Relaxed structures: LiLa2NbO6

Biaxial strain was applied to LiLa2NbO6 in the (001) plane. Positive strain is tensile. The atoms and the rest of the lattice relaxed, so that the only stress is the imposed one.

LiLa2NbO6 (P21/c), -1% biaxial strain in the (001) plane, relaxed in r2SCAN:
{"group": "P2_1/c", "cell": {"a": 5.564, "b": 5.72, "c": 9.739, "beta": 124.54}, "sites": [["La", "4e", 0.2367, 0.5483, 0.2483], ["Li", "2a", 0, 0, 0], ["Nb", "2d", 0.5, 0, 0.5], ["O", "4e", 0.1674, 0.6938, 0.9543], ["O", "4e", 0.257, 0.2152, 0.9487], ["O", "4e", 0.353, 0.529, 0.761]]}

LiLa2NbO6 (P21/c), -1% biaxial strain in the (001) plane, relaxed in PBEsol:
{"group": "P2_1/c", "cell": {"a": 5.521, "b": 5.699, "c": 9.659, "beta": 124.51}, "sites": [["La", "4e", 0.2356, 0.5513, 0.2481], ["Li", "2a", 0, 0, 0], ["Nb", "2d", 0.5, 0, 0.5], ["O", "4e", 0.1645, 0.6931, 0.9535], ["O", "4e", 0.2561, 0.2139, 0.9474], ["O", "4e", 0.354, 0.5305, 0.76]]}

LiLa2NbO6 (P21/c), -0.5% biaxial strain in the (001) plane, relaxed in r2SCAN:
{"group": "P2_1/c", "cell": {"a": 5.592, "b": 5.748, "c": 9.723, "beta": 124.8}, "sites": [["La", "4e", 0.2373, 0.5496, 0.2482], ["Li", "2a", 0, 0, 0], ["Nb", "2d", 0.5, 0, 0.5], ["O", "4e", 0.1675, 0.6919, 0.9541], ["O", "4e", 0.2586, 0.2154, 0.9484], ["O", "4e", 0.3532, 0.5301, 0.7603]]}

LiLa2NbO6 (P21/c), -0.5% biaxial strain in the (001) plane, relaxed in PBEsol:
{"group": "P2_1/c", "cell": {"a": 5.549, "b": 5.728, "c": 9.644, "beta": 124.77}, "sites": [["La", "4e", 0.2362, 0.5526, 0.248], ["Li", "2a", 0, 0, 0], ["Nb", "2d", 0.5, 0, 0.5], ["O", "4e", 0.1647, 0.6913, 0.9533], ["O", "4e", 0.2576, 0.2142, 0.947], ["O", "4e", 0.3543, 0.5316, 0.7593]]}

LiLa2NbO6 (P21/c), +0.5% biaxial strain in the (001) plane, relaxed in r2SCAN:
{"group": "P2_1/c", "cell": {"a": 5.648, "b": 5.806, "c": 9.697, "beta": 125.32}, "sites": [["La", "4e", 0.2387, 0.5524, 0.2481], ["Li", "2a", 0, 0, 0], ["Nb", "2d", 0.5, 0, 0.5], ["O", "4e", 0.1677, 0.6878, 0.9539], ["O", "4e", 0.2624, 0.2156, 0.9479], ["O", "4e", 0.3531, 0.5321, 0.7588]]}

LiLa2NbO6 (P21/c), +0.5% biaxial strain in the (001) plane, relaxed in PBEsol:
{"group": "P2_1/c", "cell": {"a": 5.605, "b": 5.786, "c": 9.616, "beta": 125.29}, "sites": [["La", "4e", 0.2376, 0.5552, 0.2479], ["Li", "2a", 0, 0, 0], ["Nb", "2d", 0.5, 0, 0.5], ["O", "4e", 0.1649, 0.6873, 0.9531], ["O", "4e", 0.2613, 0.2145, 0.9465], ["O", "4e", 0.3545, 0.5336, 0.7578]]}

LiLa2NbO6 (P21/c), +1% biaxial strain in the (001) plane, relaxed in r2SCAN:
{"group": "P2_1/c", "cell": {"a": 5.676, "b": 5.835, "c": 9.685, "beta": 125.58}, "sites": [["La", "4e", 0.2395, 0.5537, 0.248], ["Li", "2a", 0, 0, 0], ["Nb", "2d", 0.5, 0, 0.5], ["O", "4e", 0.1676, 0.6855, 0.9539], ["O", "4e", 0.2648, 0.2155, 0.9478], ["O", "4e", 0.3528, 0.5331, 0.758]]}

LiLa2NbO6 (P21/c), +1% biaxial strain in the (001) plane, relaxed in PBEsol:
{"group": "P2_1/c", "cell": {"a": 5.633, "b": 5.814, "c": 9.603, "beta": 125.55}, "sites": [["La", "4e", 0.2384, 0.5564, 0.2478], ["Li", "2a", 0, 0, 0], ["Nb", "2d", 0.5, 0, 0.5], ["O", "4e", 0.1649, 0.685, 0.9531], ["O", "4e", 0.2636, 0.2145, 0.9464], ["O", "4e", 0.3543, 0.5345, 0.7571]]}

LiLa2NbO6 (P21/c), +1% biaxial strain in the (001) plane, relaxed in r2SCAN+D3(BJ):
{"group": "P2_1/c", "cell": {"a": 5.657, "b": 5.79, "c": 9.654, "beta": 125.61}, "sites": [["La", "4e", 0.2399, 0.5515, 0.2481], ["Li", "2a", 0, 0, 0], ["Nb", "2d", 0.5, 0, 0.5], ["O", "4e", 0.1685, 0.6885, 0.9543], ["O", "4e", 0.2629, 0.2152, 0.9491], ["O", "4e", 0.3503, 0.5309, 0.7572]]}

LiLa2NbO6 (P21/c), +1% biaxial strain in the (001) plane, other dimensions held, relaxed in r2SCAN:
{"group": "P2_1/c", "cell": {"a": 5.676, "b": 5.835, "c": 9.742, "beta": 125.34}, "sites": [["La", "4e", 0.2382, 0.5535, 0.2478], ["Li", "2a", 0, 0, 0], ["Nb", "2d", 0.5, 0, 0.5], ["O", "4e", 0.1673, 0.6858, 0.9533], ["O", "4e", 0.2633, 0.216, 0.9464], ["O", "4e", 0.3562, 0.5342, 0.7599]]}

LiLa2NbO6 (P21/c), +1% biaxial strain in the (001) plane, other dimensions held, relaxed in PBEsol:
{"group": "P2_1/c", "cell": {"a": 5.633, "b": 5.814, "c": 9.661, "beta": 125.3}, "sites": [["La", "4e", 0.237, 0.5562, 0.2476], ["Li", "2a", 0, 0, 0], ["Nb", "2d", 0.5, 0, 0.5], ["O", "4e", 0.1647, 0.6854, 0.9525], ["O", "4e", 0.2619, 0.2151, 0.9449], ["O", "4e", 0.3578, 0.5357, 0.7591]]}
